Relaxed structures: BiSBr

A uniaxial stress strained BiSBr along [010]. Positive strain is tensile. The atoms and the rest of the lattice relaxed, so that the only stress is the imposed one.

BiSBr (Pnma), relaxed in r2SCAN+rVV10 (VASP):
{"group": "Pnma", "cell": {"a": 8.224, "b": 4.058, "c": 9.842}, "sites": [["Bi", "4c", 0.1364, 0.75, 0.1323], ["Br", "4c", 0.0112, 0.75, 0.6748], ["S", "4c", 0.1664, 0.25, 0.9486]]}

BiSBr (Pnma), +1.2% uniaxial strain along [010], relaxed in r2SCAN+D3(BJ) (VASP):
{"group": "Pnma", "cell": {"a": 8.228, "b": 4.108, "c": 9.78}, "sites": [["Bi", "4c", 0.1357, 0.75, 0.132], ["Br", "4c", 0.0086, 0.75, 0.6749], ["S", "4c", 0.1655, 0.25, 0.9492]]}

BiSBr (Pnma), +1.2% uniaxial strain along [010], relaxed in PBE+D3(BJ) (VASP):
{"group": "Pnma", "cell": {"a": 8.143, "b": 4.103, "c": 9.654}, "sites": [["Bi", "4c", 0.1427, 0.75, 0.1318], ["Br", "4c", 0.0071, 0.75, 0.672], ["S", "4c", 0.1666, 0.25, 0.9454]]}

BiSBr (Pnma), +1.2% uniaxial strain along [010], relaxed in r2SCAN+rVV10 (VASP):
{"group": "Pnma", "cell": {"a": 8.213, "b": 4.108, "c": 9.761}, "sites": [["Bi", "4c", 0.1371, 0.75, 0.1322], ["Br", "4c", 0.0085, 0.75, 0.6747], ["S", "4c", 0.1659, 0.25, 0.9486]]}

BiSBr (Pnma), +2.4% uniaxial strain along [010], relaxed in r2SCAN+D3(BJ) (VASP):
{"group": "Pnma", "cell": {"a": 8.219, "b": 4.157, "c": 9.703}, "sites": [["Bi", "4c", 0.1363, 0.75, 0.1319], ["Br", "4c", 0.0059, 0.75, 0.6749], ["S", "4c", 0.165, 0.25, 0.9491]]}

BiSBr (Pnma), +2.4% uniaxial strain along [010], relaxed in PBE+D3(BJ) (VASP):
{"group": "Pnma", "cell": {"a": 8.134, "b": 4.151, "c": 9.574}, "sites": [["Bi", "4c", 0.1435, 0.75, 0.1316], ["Br", "4c", 0.0043, 0.75, 0.6719], ["S", "4c", 0.166, 0.25, 0.9452]]}

BiSBr (Pnma), +2.4% uniaxial strain along [010], relaxed in r2SCAN+rVV10 (VASP):
{"group": "Pnma", "cell": {"a": 8.204, "b": 4.157, "c": 9.677}, "sites": [["Bi", "4c", 0.138, 0.75, 0.132], ["Br", "4c", 0.0054, 0.75, 0.6745], ["S", "4c", 0.1653, 0.25, 0.9483]]}

BiSBr (Pnma), +3.6% uniaxial strain along [010], relaxed in r2SCAN+D3(BJ) (VASP):
{"group": "Pnma", "cell": {"a": 8.211, "b": 4.206, "c": 9.617}, "sites": [["Bi", "4c", 0.1372, 0.75, 0.1316], ["Br", "4c", 0.0027, 0.75, 0.6746], ["S", "4c", 0.1644, 0.25, 0.9487]]}

BiSBr (Pnma), +3.6% uniaxial strain along [010], relaxed in PBE+D3(BJ) (VASP):
{"group": "Pnma", "cell": {"a": 8.123, "b": 4.2, "c": 9.491}, "sites": [["Bi", "4c", 0.1444, 0.75, 0.1313], ["Br", "4c", 0.0013, 0.75, 0.6718], ["S", "4c", 0.1655, 0.25, 0.9449]]}

BiSBr (Pnma), +3.6% uniaxial strain along [010], relaxed in r2SCAN+rVV10 (VASP):
{"group": "Pnma", "cell": {"a": 8.191, "b": 4.206, "c": 9.596}, "sites": [["Bi", "4c", 0.1391, 0.75, 0.1316], ["Br", "4c", 0.0023, 0.75, 0.6744], ["S", "4c", 0.1647, 0.25, 0.9479]]}

BiSBr (Pnma), +3.6% uniaxial strain along [010], other dimensions held, relaxed in r2SCAN+D3(BJ) (VASP):
{"group": "Pnma", "cell": {"a": 8.236, "b": 4.206, "c": 9.856}, "sites": [["Bi", "4c", 0.1325, 0.75, 0.1309], ["Br", "4c", 0.0067, 0.75, 0.6796], ["S", "4c", 0.166, 0.25, 0.9522]]}

BiSBr (Pnma), +3.6% uniaxial strain along [010], other dimensions held, relaxed in PBE+D3(BJ) (VASP):
{"group": "Pnma", "cell": {"a": 8.156, "b": 4.2, "c": 9.736}, "sites": [["Bi", "4c", 0.139, 0.75, 0.1309], ["Br", "4c", 0.0054, 0.75, 0.6765], ["S", "4c", 0.1674, 0.25, 0.9486]]}

BiSBr (Pnma), +3.6% uniaxial strain along [010], other dimensions held, relaxed in r2SCAN+rVV10 (VASP):
{"group": "Pnma", "cell": {"a": 8.225, "b": 4.206, "c": 9.837}, "sites": [["Bi", "4c", 0.1338, 0.75, 0.1311], ["Br", "4c", 0.0066, 0.75, 0.6794], ["S", "4c", 0.1664, 0.25, 0.9516]]}
